Crystal record: HfZrNi2Si2Ge2 (Pm)

This crystal was modelled from HfZrNi2Ge4 (P4mm) by making a 2 + 2 superlattice of Ge and Si (100) planes.

Method
The geometry is from r2SCAN (our DFT code, 500 eV cutoff) under symmetry constraints. Values from the hybrid HSE06 (our DFT code) and PBEsol (our DFT code) follow a separate relaxation.

Computing times, on virtual CPUs of a shared Intel Xeon server
Method | k-points | One run
r2SCAN (our DFT code) | 9×4×4 | 5.1 min on 4 CPUs
r2SCAN (VASP) | 9×4×4 | not given
PBEsol (our DFT code) | 9×4×4 | 1.9 min on 6 CPUs
r2SCAN+rVV10 (our DFT code) | 9×4×4 | 1.9 min on 6 CPUs
HSE12 (our DFT code) | 9×4×4 | 3.9 min on 16 CPUs
HSE06 (our DFT code) | 9×4×4 | 3.7 min on 16 CPUs
One run is the wall time to compute the 16-atom cell from scratch, at fixed geometry with those k-points, plus any analysis of its bands, orbitals and charges, which differs between methods.

The properties listed below are for a state with no moment on Ni. HSE06 tends to make a metal's bands too wide and its moments too large, so a GGA is often nearer to measurement. The density of states is a broadened average over interpolated bands, and can be 20% or more from the value at the Fermi level itself. The k-mesh alone can make changes of about 3% in the density of states, so its trend here is hardly resolved.

Structure
The crystal is monoclinic (Pm). Its primitive cell in POSCAR format:
HfZrNi2Si2Ge2
1.0
-3.7289 0 0
0 0.0006 -7.473
0 -8.878 0.0008
Ni Si Ge Zr Hf
4 4 4 2 2
Direct
0 0.7522 0.7513
0 0.2478 0.7476
0.5 0.9978 0.7477
0.5 0.5023 0.7522
0 0.9999 0.5992
0.5 0.7505 0.8994
0 0.7576 0.2441
0.5 0.9923 0.2434
0 0.5 0.5868
0.5 0.2497 0.912
0 0.2426 0.244
0.5 0.5072 0.2442
0.5 0.7552 0.487
0.5 0.2445 0.4871
0 0.9942 0.0042
0 0.5062 0.0039

Properties
Formation energy (eV/atom): r2SCAN gives −0.601, HSE06 gives −0.619, PBEsol gives −0.679
Volume per atom (Å³): r2SCAN gives 15.46, HSE06 gives 15.42, PBEsol gives 15.14
Density of states within 0.4 eV of E_F (states/eV per atom): r2SCAN gives 0.59, HSE06 gives 0.44, PBEsol gives 0.61

It has no band gap in r2SCAN. It has none in HSE12 or HSE06 either.

Stability
At 0 K, the machine-learned potential MACE-MPA-0 finds no imaginary vibration in a supercell of 32 atoms.